Relaxed structures: In3AlSb4

In In3AlSb4, one Sb atom in 16 (site 6 of 8) was replaced by P, Ge or Bi. All runs used one cell of 32 atoms, in which the atoms and the lattice relaxed.

In3AlSb4 (Cm), relaxed in r2SCAN+rVV10:
{"group": "Cm", "cell": {"a": 29.763, "b": 4.545, "c": 7.875, "beta": 95.09}, "sites": [["Al", "2a", 0.0017, 0.5, 0.4999], ["Al", "2a", 0.249, 0.5, 0.25], ["In", "2a", 0.1247, 0, 0.3742], ["In", "2a", 0.1248, 0.5, 0.8758], ["In", "2a", 0.2517, 0, 0.751], ["In", "2a", 0.3732, 0, 0.1307], ["In", "2a", 0.3763, 0.5, 0.6189], ["In", "2a", 0.4986, 0.5, 0.0003], ["Sb", "2a", 0.0294, 0, 0.3526], ["Sb", "2a", 0.0298, 0.5, 0.8336], ["Sb", "2a", 0.157, 0, 0.7187], ["Sb", "2a", 0.1588, 0.5, 0.2202], ["Sb", "2a", 0.278, 0, 0.107], ["Sb", "2a", 0.2812, 0.5, 0.5793], ["Sb", "2a", 0.4038, 0.5, 0.9682], ["Sb", "2a", 0.4117, 0, 0.4696]]}

P substituting for Sb (site 6 of 8) in In3AlSb4 (Cm), 1 in 16, relaxed in r2SCAN:
32
Lattice="0.7016 -4.5397 -7.8268 -0.7016 -4.5391 7.8264 -14.8589 2.2698 0.0201" pbc="T T T"
Sb -4.2 -4.569 -5.604
In -10.753 -2.27 -4.82
Sb -7.953 -2.269 -4.527
Sb -11.847 -4.577 -3.67
In -3.394 -4.541 -2.921
Sb -0.558 -4.541 -2.748
Al -7.245 -2.272 -1.942
Sb -4.624 -6.803 -1.781
Sb -4.568 -2.277 -1.729
In -10.992 -4.527 -1.002
In -11.012 -0.01 -1.007
Sb -8.179 -4.551 -0.823
Sb -8.188 0.01 -0.825
In -14.827 -6.792 0.025
In -14.799 -2.285 0.059
Sb -12.026 -6.803 0.266
Sb -11.985 -2.274 0.32
In -3.926 -6.808 0.949
In -3.792 -2.27 0.968
Sb -1.094 -6.81 1.297
Sb -0.996 -2.267 1.308
In -7.721 -4.415 2.039
In -7.717 -0.123 2.041
Sb -4.912 -4.509 2.214
In -11.228 -2.271 3.033
P -8.636 -2.27 3.314
Al -0.381 -6.792 3.892
Al -0.357 -2.288 3.91
Sb -12.566 -4.503 4.144
In -4.143 -4.539 4.902
Sb -1.323 -4.538 5.066
Al -7.995 -2.269 5.686

P substituting for Sb (site 6 of 8) in In3AlSb4 (Cm), 1 in 16, relaxed in PBEsol (doubtful: it relaxed to a cell whose proportions differ from the given one's by over 8%):
32
Lattice="0.699 -4.5156 -7.7951 -0.6989 -4.516 7.7954 -14.7884 2.2581 0.021" pbc="T T T"
Sb -4.183 -4.545 -5.578
In -10.697 -2.258 -4.798
Sb -7.911 -2.258 -4.51
Sb -11.788 -4.556 -3.655
In -3.37 -4.517 -2.909
Sb -0.55 -4.517 -2.731
Al -7.214 -2.26 -1.932
Sb -4.604 -6.765 -1.776
Sb -4.546 -2.267 -1.722
In -10.936 -4.502 -0.999
In -10.958 -0.011 -1.005
Sb -8.137 -4.531 -0.814
Sb -8.148 0.013 -0.815
In -14.753 -6.753 0.028
In -14.728 -2.276 0.063
Sb -11.966 -6.766 0.268
Sb -11.928 -2.262 0.324
In -3.915 -6.772 0.942
In -3.774 -2.257 0.962
Sb -1.098 -6.776 1.29
Sb -0.992 -2.254 1.3
In -7.69 -4.39 2.032
In -7.686 -0.127 2.033
Sb -4.892 -4.484 2.208
In -11.167 -2.259 3.022
P -8.594 -2.259 3.294
Al -0.382 -6.757 3.875
Al -0.358 -2.277 3.895
Sb -12.506 -4.477 4.127
In -4.122 -4.516 4.884
Sb -1.318 -4.516 5.051
Al -7.963 -2.259 5.66

Ge substituting for Sb (site 6 of 8) in In3AlSb4 (Cm), 1 in 16, relaxed in r2SCAN:
32
Lattice="0.7061 -4.5331 -7.856 -0.7081 -4.5158 7.8457 -14.9504 2.2591 0.0247" pbc="T T T"
Sb -4.246 -4.535 -5.645
In -10.783 -2.269 -4.825
Sb -7.977 -2.27 -4.571
Sb -11.959 -4.568 -3.691
In -3.455 -4.531 -2.952
Sb -0.622 -4.529 -2.77
Al -7.302 -2.265 -1.968
Sb -4.636 -6.791 -1.749
Sb -4.616 -2.267 -1.731
In -11.05 -4.508 -1.026
In -11.052 -0.02 -1.022
Sb -8.231 -4.537 -0.813
Sb -8.231 0.005 -0.809
In -14.892 -6.785 0.008
In -14.889 -2.268 0.023
Sb -12.09 -6.79 0.266
Sb -12.09 -2.268 0.313
In -3.853 -6.785 0.955
In -3.824 -2.258 0.977
Sb -1.042 -6.789 1.301
Sb -1.019 -2.26 1.306
In -7.784 -4.365 2.027
In -7.782 -0.155 2.033
Sb -4.955 -4.521 2.2
In -11.298 -2.261 3.037
Ge -8.697 -2.262 3.364
Al -0.385 -6.777 3.911
Al -0.379 -2.26 3.918
Sb -12.67 -4.49 4.157
In -4.173 -4.515 4.893
Sb -1.344 -4.519 5.076
Al -8.023 -2.255 5.78

Ge substituting for Sb (site 6 of 8) in In3AlSb4 (Cm), 1 in 16, relaxed in PBEsol (doubtful: it relaxed to a cell whose proportions differ from the given one's by over 8%):
32
Lattice="0.7032 -4.5098 -7.8158 -0.705 -4.4924 7.8056 -14.8698 2.2477 0.0263" pbc="T T T"
Sb -4.227 -4.511 -5.619
In -10.721 -2.258 -4.797
Sb -7.928 -2.259 -4.553
Sb -11.893 -4.546 -3.674
In -3.437 -4.505 -2.94
Sb -0.621 -4.505 -2.751
Al -7.266 -2.253 -1.956
Sb -4.61 -6.754 -1.74
Sb -4.591 -2.256 -1.72
In -10.99 -4.483 -1.024
In -10.992 -0.021 -1.019
Sb -8.186 -4.515 -0.802
Sb -8.187 0.007 -0.799
In -14.807 -6.749 0.009
In -14.808 -2.256 0.026
Sb -12.019 -6.754 0.266
Sb -12.024 -2.255 0.315
In -3.829 -6.751 0.949
In -3.803 -2.248 0.974
Sb -1.036 -6.755 1.291
Sb -1.014 -2.248 1.296
In -7.745 -4.344 2.017
In -7.745 -0.154 2.022
Sb -4.931 -4.5 2.189
In -11.236 -2.249 3.022
Ge -8.647 -2.251 3.346
Al -0.386 -6.743 3.893
Al -0.381 -2.248 3.9
Sb -12.6 -4.465 4.134
In -4.153 -4.492 4.87
Sb -1.34 -4.496 5.055
Al -7.982 -2.242 5.757

Bi substituting for Sb (site 6 of 8) in In3AlSb4 (Cm), 1 in 16, relaxed in r2SCAN:
32
Lattice="0.6996 -4.5748 -7.8982 -0.6996 -4.5741 7.8978 -14.9786 2.2872 0.0056" pbc="T T T"
In -6.995 -4.545 -5.948
Sb -4.188 -4.568 -5.68
In -10.841 -2.288 -4.89
Sb -8.021 -2.288 -4.573
Al 0.298 -2.292 -3.943
Sb -12.018 -4.564 -3.7
In -3.489 -4.573 -2.958
Sb -0.653 -4.574 -2.789
Al -7.28 -2.287 -1.977
Al -7.264 -6.862 -1.923
Sb -4.59 -6.862 -1.722
Sb -4.606 -2.286 -1.733
In -11.094 -4.577 -1.027
In -11.089 0.003 -1.026
Sb -8.254 -4.572 -0.845
Sb -8.253 -0.003 -0.846
In -14.943 -2.283 -0.007
Sb -12.13 -2.286 0.242
Sb -12.122 -6.863 0.253
In -3.796 -6.861 0.989
In -3.829 -2.288 0.986
Sb -0.987 -6.861 1.319
Sb -1.012 -2.288 1.316
In -7.693 -4.604 1.951
Sb -4.885 -4.582 2.222
In -11.602 -2.287 3.005
Bi -8.727 -2.287 3.33
Al -0.407 -2.282 3.95
Sb -12.713 -4.585 4.201
In -4.176 -4.575 4.944
Sb -1.336 -4.575 5.111
In -15.637 -2.291 7.899

Bi substituting for Sb (site 6 of 8) in In3AlSb4 (Cm), 1 in 16, relaxed in PBEsol (doubtful: it relaxed to a cell whose proportions differ from the given one's by over 8%):
32
Lattice="0.6979 -4.5507 -7.8695 -0.6979 -4.5499 7.869 -14.9129 2.2752 0.0083" pbc="T T T"
In -6.964 -4.52 -5.93
Sb -4.17 -4.543 -5.655
In -10.79 -2.276 -4.87
Sb -7.985 -2.276 -4.556
Al 0.294 -2.281 -3.928
Sb -11.964 -4.54 -3.684
In -3.473 -4.549 -2.945
Sb -0.653 -4.55 -2.775
Al -7.248 -2.275 -1.967
Al -7.231 -6.826 -1.913
Sb -4.565 -6.828 -1.711
Sb -4.583 -2.273 -1.724
In -11.045 -4.554 -1.024
In -11.04 0.004 -1.023
Sb -8.221 -4.548 -0.839
Sb -8.219 -0.003 -0.839
In -14.877 -2.271 -0.007
Sb -12.078 -2.273 0.242
Sb -12.07 -6.827 0.257
In -3.774 -6.826 0.987
In -3.81 -2.275 0.981
Sb -0.98 -6.824 1.312
Sb -1.009 -2.276 1.309
In -7.66 -4.581 1.941
Sb -4.865 -4.558 2.216
In -11.551 -2.275 2.992
Bi -8.69 -2.275 3.319
Al -0.41 -2.269 3.936
Sb -12.657 -4.561 4.188
In -4.156 -4.55 4.924
Sb -1.331 -4.55 5.097
In -15.57 -2.279 7.872

Bi substituting for Sb (site 6 of 8) in In3AlSb4 (Cm), 1 in 16, relaxed in r2SCAN+rVV10:
32
Lattice="0.6964 -4.5526 -7.8606 -0.6964 -4.5521 7.8603 -14.9057 2.2761 0.006" pbc="T T T"
In -6.964 -4.523 -5.921
Sb -4.169 -4.545 -5.653
In -10.787 -2.277 -4.864
Sb -7.982 -2.277 -4.55
Al 0.293 -2.282 -3.924
Sb -11.961 -4.542 -3.683
In -3.473 -4.551 -2.943
Sb -0.652 -4.552 -2.775
Al -7.244 -2.276 -1.965
Al -7.227 -6.829 -1.913
Sb -4.565 -6.83 -1.713
Sb -4.582 -2.274 -1.725
In -11.039 -4.555 -1.024
In -11.034 0.003 -1.022
Sb -8.214 -4.55 -0.842
Sb -8.212 -0.003 -0.842
In -14.869 -2.272 -0.008
Sb -12.068 -2.275 0.241
Sb -12.06 -6.83 0.254
In -3.774 -6.828 0.985
In -3.81 -2.277 0.981
Sb -0.98 -6.828 1.311
Sb -1.007 -2.277 1.308
In -7.659 -4.582 1.94
Sb -4.863 -4.56 2.211
In -11.545 -2.276 2.992
Bi -8.684 -2.276 3.315
Al -0.409 -2.271 3.932
Sb -12.653 -4.563 4.181
In -4.155 -4.553 4.92
Sb -1.33 -4.553 5.088
In -15.56 -2.28 7.861
